Crystal record: YAlGa2N4 (R3m)

YAlGa2N4 was derived from YScGa2N4 (R3m; itself made from ScN by substitution) by replacing Sc by Al.

How was it computed?
VASP relaxed the cell in PBEsol, with PBE PAW potentials (N, Al, Ga_d, Y_sv), a 520 eV cutoff, Gaussian smearing of 0.02 eV. A copy was also relaxed with the machine-learned potential PET-MAD-S 1.6.

Computing times, on virtual CPUs of a shared server
Method | k-points | One run
PBEsol (VASP) | 9×9×9 | 2.6 min on 1 CPU
PET-MAD-S 1.6 | n/a | under 1 s on 1 CPU
One run is the wall time to compute the 8-atom cell from scratch, at fixed geometry with those k-points, plus any analysis of its bands, orbitals and charges, which differs between methods.

A machine-learned potential finds that this structure, once disturbed, distorts and gains at least 266 meV per atom. In PBEsol, the valence edge lies off the points of symmetry and was only roughly located, which at times puts the hole mass 10% or more off.

Where are the atoms?
data_YAlGa2N4
_symmetry_space_group_name_H-M 'R3m'
_symmetry_Int_Tables_number 160
_cell_length_a 3.095
_cell_length_b 3.095
_cell_length_c 29.936
_cell_angle_alpha 90
_cell_angle_beta 90
_cell_angle_gamma 120
loop_
_atom_site_label
_atom_site_fract_x
_atom_site_fract_y
_atom_site_fract_z
N1 0 0 0.6314
N2 0 0 0.867
N3 0 0 0.1255
N4 0 0 0.3775
Al1 0 0 0.496
Ga1 0 0 0.003
Ga2 0 0 0.7505
Y1 0 0 0.2491

Y has 6 N at 2.31 Å; Al has 6 N at 2.11 Å; Ga has 6 N at 2.12 to 2.18 Å.

What does the calculation predict?
Property | PBEsol | PET-MAD-S 1.6
Band gap (eV) | 0.80 | n/a
Formation energy (eV/atom) | −0.766 | −0.826
Volume per atom (Å³) | 10.35 | 10.36
Bulk modulus (GPa) | n/a | 223
Harmonic-mean electron mass (m_e) | 0.334 | n/a
Harmonic-mean hole mass (m_e) | 0.65 | n/a

In PBEsol the gap is indirect; the valence edge is mainly N p; the conduction edge is mainly Y d and Ga s.

What is known of its stability?
At 0 K, PET-MAD-S 1.6 finds no imaginary vibration in a supercell of 32 atoms.